Relaxed structures: TaNbO5

Biaxial strain was applied to TaNbO5 in the (010) plane. Positive strain is tensile. Indices refer to the conventional cell of the ordered crystal (Pm). The atoms and the rest of the lattice relaxed, so that the only stress is the imposed one.

TaNbO5 (Pm), -1% biaxial strain in the (010) plane, relaxed in PBE (VASP):
{"group": "Pm", "cell": {"a": 3.828, "b": 3.888, "c": 6.771, "beta": 105.86}, "sites": [["Nb", "1a", 0.6435, 0, 0.7867], ["O", "1a", 0.1883, 0, 0.8705], ["O", "1a", 0.494, 0, 0.5002], ["O", "1a", 0.8138, 0, 0.1314], ["O", "1b", 0.3506, 0.5, 0.2074], ["O", "1b", 0.6608, 0.5, 0.7991], ["Ta", "1a", 0.3491, 0, 0.2045]]}

TaNbO5 (Pm), +1% biaxial strain in the (010) plane, relaxed in PBE (VASP):
{"group": "Pm", "cell": {"a": 3.905, "b": 3.871, "c": 6.908, "beta": 105.86}, "sites": [["Nb", "1a", 0.6308, 0, 0.7833], ["O", "1a", 0.1929, 0, 0.8724], ["O", "1a", 0.4788, 0, 0.5003], ["O", "1a", 0.8168, 0, 0.1328], ["O", "1b", 0.3633, 0.5, 0.2099], ["O", "1b", 0.6744, 0.5, 0.799], ["Ta", "1a", 0.343, 0, 0.2024]]}

TaNbO5 (Pm), +2% biaxial strain in the (010) plane, relaxed in PBE (VASP):
{"group": "Pm", "cell": {"a": 3.944, "b": 3.853, "c": 6.976, "beta": 105.86}, "sites": [["Nb", "1a", 0.6221, 0, 0.7811], ["O", "1a", 0.1976, 0, 0.8738], ["O", "1a", 0.4648, 0, 0.5005], ["O", "1a", 0.8216, 0, 0.1334], ["O", "1b", 0.3776, 0.5, 0.2112], ["O", "1b", 0.6822, 0.5, 0.7981], ["Ta", "1a", 0.3341, 0, 0.2018]]}

TaNbO5 (Pm), +2% biaxial strain in the (010) plane, other dimensions held, relaxed in PBE (VASP):
{"group": "Pm", "cell": {"a": 3.944, "b": 3.881, "c": 6.976, "beta": 105.86}, "sites": [["Nb", "1a", 0.6259, 0, 0.7818], ["O", "1a", 0.1967, 0, 0.8736], ["O", "1a", 0.4739, 0, 0.5007], ["O", "1a", 0.8207, 0, 0.134], ["O", "1b", 0.3687, 0.5, 0.21], ["O", "1b", 0.6757, 0.5, 0.7979], ["Ta", "1a", 0.3385, 0, 0.2021]]}
